Relaxed structures: Ga2TeSe

Sheets with different numbers of (0001) layers were taken from layered Ga2TeSe, stacked as in the bulk. Indices refer to the conventional cell of the ordered crystal (R3m). Each sheet stands free in vacuum, and its atoms and in-plane lattice relaxed.

A sheet of Ga2TeSe (R3m), 4 layers, relaxed in PBE+D3(BJ) (GPAW):
16
Lattice="3.9359 0 0 -1.968 3.4086 0 0 0 42.2467" pbc="T T F"
Se 0 2.272 6.542
Ga 0 0 7.655
Ga 0 0 10.106
Te 0 2.272 11.453
Se 0 0 14.631
Ga 1.968 1.136 15.742
Ga 1.968 1.136 18.191
Te 0 0 19.537
Se 1.968 1.136 22.711
Ga 0 2.272 23.822
Ga 0 2.272 26.271
Te 1.968 1.136 27.618
Se 0 2.272 30.796
Ga 0 0 31.909
Ga 0 0 34.359
Te 0 2.272 35.708
